Relaxed structures: In4NP2As

One point defect at a time was put into In4NP2As: P-on-N antisite; As vacancy; O interstitial. The perfect cell has 32 atoms. Its lattice was held, and the atoms relaxed.

In4NP2As (Amm2), relaxed in r2SCAN (VASP):
{"group": "Amm2", "cell": {"a": 4.044, "b": 8.147, "c": 11.458}, "sites": [["As", "2a", 0, 0, 0.8712], ["In", "2b", 0.5, 0, 0.0061], ["In", "2b", 0.5, 0, 0.4796], ["In", "4d", 0, 0.2218, 0.2589], ["N", "2a", 0, 0, 0.3737], ["P", "4e", 0.5, 0.2465, 0.6258]]}

In4NP2As (Amm2), relaxed in PBEsol (Quantum ESPRESSO):
{"group": "Amm2", "cell": {"a": 3.998, "b": 8.125, "c": 11.44}, "sites": [["As", "2a", 0, 0, 0.8708], ["In", "2b", 0.5, 0, 0.0085], ["In", "2b", 0.5, 0, 0.4774], ["In", "4d", 0, 0.2207, 0.2594], ["N", "2a", 0, 0, 0.3733], ["P", "4e", 0.5, 0.2443, 0.6256]]}

A neutral P-on-N antisite in In4NP2As (Amm2), 32-atom cell, relaxed in r2SCAN (VASP):
{"group": "Imm2", "cell": {"a": 8.147, "b": 16.176, "c": 11.458}, "sites": [["As", "2a", 0, 0, 0.1301], ["As", "2b", 0, 0.5, 0.1259], ["As", "4d", 0, 0.25, 0.1295], ["In", "4c", 0.2225, 0.5, 0.7417], ["In", "4c", 0.246, 0, 0.7569], ["In", "4d", 0, 0.1245, 0.9952], ["In", "4d", 0, 0.1405, 0.5043], ["In", "4d", 0, 0.3736, 0.9939], ["In", "4d", 0, 0.3759, 0.5265], ["In", "8e", 0.2201, 0.2474, 0.7384], ["N", "2b", 0, 0.5, 0.6282], ["N", "4d", 0, 0.2517, 0.6239], ["P", "2a", 0, 0, 0.6215], ["P", "8e", 0.2422, 0.3723, 0.3808], ["P", "8e", 0.2482, 0.3722, 0.8685]]}

A neutral P-on-N antisite in In4NP2As (Amm2), 32-atom cell, relaxed in PBEsol (Quantum ESPRESSO):
{"group": "Imm2", "cell": {"a": 8.125, "b": 15.991, "c": 11.44}, "sites": [["As", "2a", 0, 0, 0.1309], ["As", "2b", 0, 0.5, 0.1267], ["As", "4d", 0, 0.2498, 0.1307], ["In", "4c", 0.2216, 0.5, 0.7412], ["In", "4c", 0.2455, 0, 0.757], ["In", "4d", 0, 0.1244, 0.9942], ["In", "4d", 0, 0.1409, 0.5041], ["In", "4d", 0, 0.3734, 0.9932], ["In", "4d", 0, 0.3762, 0.5269], ["In", "8e", 0.2189, 0.2473, 0.7377], ["N", "2b", 0, 0.5, 0.6282], ["N", "4d", 0, 0.2519, 0.6237], ["P", "2a", 0, 0, 0.6215], ["P", "8e", 0.2414, 0.3719, 0.3812], ["P", "8e", 0.2487, 0.3722, 0.8688]]}

A neutral As vacancy in In4NP2As (Amm2), 32-atom cell, relaxed in r2SCAN (VASP):
{"group": "Imm2", "cell": {"a": 8.147, "b": 16.176, "c": 11.458}, "sites": [["As", "2b", 0, 0.5, 0.1232], ["As", "4d", 0, 0.2457, 0.1237], ["In", "4c", 0.2158, 0.5, 0.7338], ["In", "4c", 0.2242, 0, 0.7427], ["In", "4d", 0, 0.0983, 0.0206], ["In", "4d", 0, 0.1226, 0.5232], ["In", "4d", 0, 0.3721, 0.5187], ["In", "4d", 0, 0.3737, 0.9838], ["In", "8e", 0.2199, 0.2451, 0.741], ["N", "2a", 0, 0, 0.6276], ["N", "2b", 0, 0.5, 0.6197], ["N", "4d", 0, 0.2467, 0.6251], ["P", "8e", 0.2394, 0.1245, 0.3651], ["P", "8e", 0.2432, 0.1226, 0.8831]]}

A neutral As vacancy in In4NP2As (Amm2), 32-atom cell, relaxed in PBEsol (Quantum ESPRESSO):
{"group": "Imm2", "cell": {"a": 8.125, "b": 15.991, "c": 11.44}, "sites": [["As", "2b", 0, 0.5, 0.1242], ["As", "4d", 0, 0.2462, 0.1241], ["In", "4c", 0.2166, 0.5, 0.7315], ["In", "4c", 0.223, 0, 0.7432], ["In", "4d", 0, 0.0969, 0.0233], ["In", "4d", 0, 0.1225, 0.5234], ["In", "4d", 0, 0.3721, 0.5184], ["In", "4d", 0, 0.3742, 0.9814], ["In", "8e", 0.2187, 0.2447, 0.7407], ["N", "2a", 0, 0, 0.6277], ["N", "2b", 0, 0.5, 0.6186], ["N", "4d", 0, 0.2466, 0.6248], ["P", "8e", 0.2379, 0.1244, 0.3646], ["P", "8e", 0.2418, 0.1228, 0.8847]]}

A neutral O interstitial in In4NP2As (Amm2), 32-atom cell, relaxed in r2SCAN (VASP):
33
Lattice="0 -8.1467 0 8.0879 -4.0733 5.7288 -8.0879 4.0733 5.7288" pbc="T T T"
P 1.98 -2.053 1.433
P 1.978 -6.117 1.457
In 4.003 -9.873 2.934
In -0.093 -6.257 2.913
In 4.049 -6.258 2.914
In -0.045 -1.726 2.933
In -4.077 -1.825 2.978
In -4.029 1.661 3.136
N -0.047 -8.056 4.238
N 4.004 -8.057 4.239
As -4.091 -4.105 4.219
As -0.063 -3.991 4.215
As 4.022 -3.992 4.215
N -4.017 -0.114 4.419
In 1.978 -7.776 5.281
In 5.968 -8.158 5.554
In -6.109 -0.047 5.561
In -2.01 -0.01 5.553
In 1.979 -3.98 5.718
In -6.109 -4.082 5.763
In 6.034 -4.051 5.777
In -2.076 -4.05 5.777
O 1.969 -8.926 7
P 5.945 -10.165 7.192
P -2.054 -6.107 7.162
P 6.013 -6.108 7.162
P 1.979 -5.964 7.181
P -1.989 -2.017 7.192
P 1.976 -2.275 7.488
In -0.052 -5.901 8.707
In -0.106 -2.416 8.866
As -0.039 -0.034 9.949
N -0.114 -4.19 10.149

A neutral O interstitial in In4NP2As (Amm2), 32-atom cell, relaxed in PBEsol (Quantum ESPRESSO):
33
Lattice="0 -8.1249 0 7.9957 -4.0624 5.7199 -7.9957 4.0624 5.7199" pbc="T T T"
P 1.955 -2.068 1.43
P 1.955 -6.092 1.451
In 3.957 -9.834 2.932
In -0.093 -6.257 2.917
In 4.004 -6.257 2.916
In -0.046 -1.709 2.932
In -4.03 -1.81 2.979
In -3.976 1.637 3.141
N -0.051 -8.04 4.235
N 3.962 -8.04 4.234
As -4.049 -4.1 4.196
As -0.073 -3.982 4.192
As 3.984 -3.982 4.192
N -3.972 -0.121 4.417
In 1.956 -7.749 5.263
In 5.892 -8.138 5.527
In -6.04 -0.052 5.53
In -1.981 -0.013 5.527
In 1.956 -3.956 5.713
In -6.04 -4.076 5.779
In -2.059 -4.043 5.788
In 5.97 -4.043 5.789
O 1.958 -8.852 7.018
P -2.033 -6.107 7.148
P 5.944 -6.107 7.148
P 5.873 -10.127 7.177
P 1.956 -5.941 7.166
P -1.962 -2.003 7.177
P 1.956 -2.246 7.473
In -0.054 -5.873 8.699
In -0.108 -2.425 8.86
As -0.036 -0.037 9.916
N -0.112 -4.183 10.136
